Relaxed structures: Mg2Cd2SeTe3

In Mg2Cd2SeTe3, one Cd atom in 8 was replaced by Al, Ga or Bi. All runs used one cell of 32 atoms, in which the atoms and the lattice relaxed.

Mg2Cd2SeTe3 (C2), relaxed in r2SCAN:
{"group": "C2", "cell": {"a": 14.285, "b": 6.388, "c": 6.392, "beta": 116.53}, "sites": [["Cd", "4c", 0.122, 0.3634, 0.3634], ["Mg", "4c", 0.1182, 0.8883, 0.8838], ["Se", "2a", 0, 0.1184, 0], ["Te", "2b", 0, 0.6314, 0.5], ["Te", "4c", 0.2498, 0.6233, 0.2405]]}

Al substituting for Cd in Mg2Cd2SeTe3 (C2), 1 in 8, relaxed in r2SCAN:
32
Lattice="2.8534 6.4102 -5.7417 2.8389 -6.3769 -5.7119 -8.5516 0.0169 -11.4446" pbc="T T T"
Te -1.338 0.763 -18.61
Mg -3.654 -0.676 -17.848
Se -5.676 0.788 -17.179
Te -2.836 -2.37 -15.792
Te -2.801 4.082 -15.705
Cd -5.007 -4.049 -15.099
Cd -5.009 2.363 -15.098
Te -7.126 -2.339 -14.283
Te -0.022 0.878 -14.319
Cd -2.14 -0.845 -13.522
Al -2.042 5.533 -13.504
Te -4.313 0.821 -12.829
Mg 0.568 -3.89 -12.111
Mg -6.534 -0.694 -12.093
Mg 0.568 2.514 -12.126
Se -1.47 4.043 -11.534
Se -1.449 -2.42 -11.447
Mg -3.453 -3.899 -10.775
Mg 3.657 -0.683 -10.782
Mg -3.441 2.513 -10.799
Te 1.413 0.823 -10.075
Cd -0.738 -0.866 -9.364
Cd -0.722 5.54 -9.369
Te 4.257 -2.319 -8.585
Te -2.922 0.834 -8.604
Cd 2.133 -4.049 -7.797
Cd 2.148 2.337 -7.802
Te -0.044 -2.386 -7.087
Te -0.037 3.994 -7.11
Se 2.826 -5.629 -5.72
Mg 0.856 -0.703 -5.045
Te -1.402 0.795 -4.356

Al substituting for Cd in Mg2Cd2SeTe3 (C2), 1 in 8, relaxed in PBEsol:
32
Lattice="2.8409 6.3674 -5.7014 2.8308 -6.3404 -5.6763 -8.486 0.0157 -11.3515" pbc="T T T"
Te -1.305 0.747 -18.481
Mg -3.619 -0.684 -17.713
Se -5.608 0.812 -17.042
Te -2.799 -2.37 -15.664
Te -2.773 4.056 -15.566
Cd -4.952 -4.034 -14.992
Cd -4.968 2.35 -14.96
Te -7.054 -2.355 -14.163
Te -0.006 0.852 -14.214
Cd -2.112 -0.844 -13.427
Al -2.029 5.507 -13.411
Te -4.262 0.804 -12.734
Mg 0.578 -3.872 -12.022
Mg -6.487 -0.687 -11.998
Mg 0.575 2.501 -12.041
Se -1.452 4.052 -11.464
Se -1.424 -2.388 -11.365
Mg -3.411 -3.873 -10.688
Mg 3.637 -0.685 -10.722
Mg -3.4 2.495 -10.715
Te 1.4 0.809 -9.996
Cd -0.721 -0.875 -9.286
Cd -0.706 5.521 -9.306
Te 4.234 -2.32 -8.534
Te -2.9 0.794 -8.53
Cd 2.129 -4.027 -7.752
Cd 2.144 2.316 -7.754
Te -0.029 3.958 -7.088
Te -0.021 -2.379 -7.036
Se 2.811 -5.58 -5.688
Mg 0.882 -0.701 -5.001
Te -1.38 0.781 -4.317

Ga substituting for Cd in Mg2Cd2SeTe3 (C2), 1 in 8, relaxed in r2SCAN:
32
Lattice="2.8478 6.4006 -5.7341 2.8452 -6.3766 -5.7086 -8.5733 0.021 -11.444" pbc="T T T"
Te -4.305 -2.315 -20.017
Te -1.424 0.811 -18.569
Mg -3.692 -0.664 -17.836
Se -5.721 0.79 -17.168
Te -2.855 -2.362 -15.789
Te -2.828 4.041 -15.764
Cd -5.02 -4.035 -15.085
Cd -5.013 2.361 -15.096
Te -0.019 0.868 -14.306
Cd -2.146 -0.845 -13.517
Ga -2.098 5.535 -13.505
Te -4.326 0.815 -12.833
Mg 0.572 -3.887 -12.11
Mg -6.552 -0.694 -12.107
Mg 0.568 2.493 -12.098
Se -1.462 3.972 -11.451
Se -1.446 -2.417 -11.443
Mg -3.458 -3.891 -10.769
Mg 3.68 -0.693 -10.767
Mg -3.473 2.505 -10.793
Te 1.437 0.801 -10.062
Cd -0.742 -0.857 -9.362
Cd -0.734 5.52 -9.365
Te -2.892 0.861 -8.612
Cd 2.131 -4.05 -7.794
Cd 2.14 2.335 -7.799
Te -0.05 -2.391 -7.092
Te -0.034 3.995 -7.096
Se 2.844 -5.622 -5.716
Mg 0.83 -0.702 -5.053
Te -1.418 0.795 -4.354
Te 1.418 -2.35 -2.858

Ga substituting for Cd in Mg2Cd2SeTe3 (C2), 1 in 8, relaxed in PBEsol:
32
Lattice="2.8358 6.3579 -5.6929 2.8333 -6.3341 -5.6675 -8.5147 0.0211 -11.3506" pbc="T T T"
Te -4.265 -2.315 -19.858
Te -1.392 0.797 -18.443
Mg -3.66 -0.656 -17.694
Se -5.675 0.811 -17.031
Te -2.829 -2.353 -15.656
Te -2.807 4.01 -15.627
Cd -4.977 -4.008 -14.967
Cd -4.975 2.347 -14.968
Te -0.009 0.846 -14.197
Cd -2.123 -0.839 -13.418
Ga -2.076 5.502 -13.409
Te -4.283 0.803 -12.741
Mg 0.575 -3.86 -12.019
Mg -6.508 -0.69 -12.01
Mg 0.57 2.476 -12.002
Se -1.43 -2.38 -11.356
Se -1.444 3.981 -11.375
Mg -3.429 -3.865 -10.687
Mg 3.671 -0.688 -10.688
Mg -3.436 2.492 -10.711
Te 1.428 0.787 -9.973
Cd -0.73 -0.856 -9.284
Cd -0.721 5.489 -9.287
Te -2.869 0.834 -8.545
Cd 2.124 -4.021 -7.741
Cd 2.134 2.32 -7.745
Te -0.021 3.963 -7.055
Te -0.039 -2.383 -7.046
Se 2.833 -5.562 -5.677
Mg 0.833 -0.697 -5.015
Te -1.412 0.786 -4.31
Te 1.414 -2.355 -2.837

Bi substituting for Cd in Mg2Cd2SeTe3 (C2), 1 in 8, spin-polarized, relaxed in r2SCAN:
32
Lattice="2.8218 6.4322 -5.774 2.8519 -6.4014 -5.7245 -8.6598 0.0643 -11.5574" pbc="T T T"
Te -4.322 -2.275 -20.158
Te -1.72 1.105 -18.727
Mg -3.8 -0.601 -17.968
Te -2.984 4.021 -16.164
Te -2.846 -2.289 -15.941
Cd -5.102 -3.863 -15.34
Cd -5.113 2.353 -15.28
Te -0.057 0.919 -14.421
Cd -2.195 -0.815 -13.614
Bi -2.776 5.127 -13.378
Te -4.34 0.912 -12.959
Mg -6.621 -0.558 -12.335
Mg 0.544 -3.895 -12.241
Mg 0.641 2.462 -12.163
Se -1.437 -2.356 -11.538
Se -1.331 3.798 -11.207
Mg -3.421 -3.836 -10.847
Mg 3.729 -0.692 -10.788
Mg -3.478 2.455 -10.759
Te 1.472 0.78 -10.107
Cd -0.815 -0.759 -9.416
Cd -0.703 5.611 -9.322
Te -3.013 0.797 -8.599
Cd 2.149 -4.013 -7.869
Cd 2.124 2.368 -7.87
Te -0.048 -2.374 -7.194
Te -0.023 4.029 -7.089
Se 2.867 -5.593 -5.775
Se 2.794 0.757 -5.793
Mg 0.756 -0.687 -5.136
Te -1.437 0.863 -4.405
Te 1.391 -2.299 -2.932

Bi substituting for Cd in Mg2Cd2SeTe3 (C2), 1 in 8, spin-polarized, relaxed in PBEsol (doubtful):
32
Lattice="2.7753 6.3698 -5.7185 2.8351 -6.3601 -5.6779 -8.6159 0.0762 -11.4807" pbc="T T T"
Te -4.306 -2.269 -20.01
Te -1.701 1.115 -18.606
Mg -3.778 -0.578 -17.852
Te -2.97 4.013 -16.028
Te -2.834 -2.261 -15.835
Cd -5.077 -3.813 -15.247
Cd -5.085 2.364 -15.182
Te -0.08 0.884 -14.3
Cd -2.209 -0.819 -13.517
Bi -2.792 5.063 -13.228
Te -4.313 0.922 -12.895
Mg 0.497 -3.907 -12.163
Mg -6.595 -0.521 -12.25
Mg 0.609 2.418 -12.056
Se -1.429 -2.317 -11.459
Se -1.348 3.769 -11.087
Mg -3.388 -3.803 -10.758
Mg 3.666 -0.705 -10.693
Mg -3.493 2.421 -10.682
Te 1.41 0.751 -9.996
Cd -0.856 -0.773 -9.332
Cd -0.723 5.565 -9.214
Te -3.11 0.703 -8.536
Cd 2.129 -3.981 -7.818
Cd 2.09 2.339 -7.8
Te -0.049 -2.359 -7.145
Te -0.054 3.965 -7.032
Se 2.832 -5.529 -5.736
Se 2.78 0.768 -5.744
Mg 0.756 -0.685 -5.088
Te -1.439 0.854 -4.369
Te 1.389 -2.297 -2.898
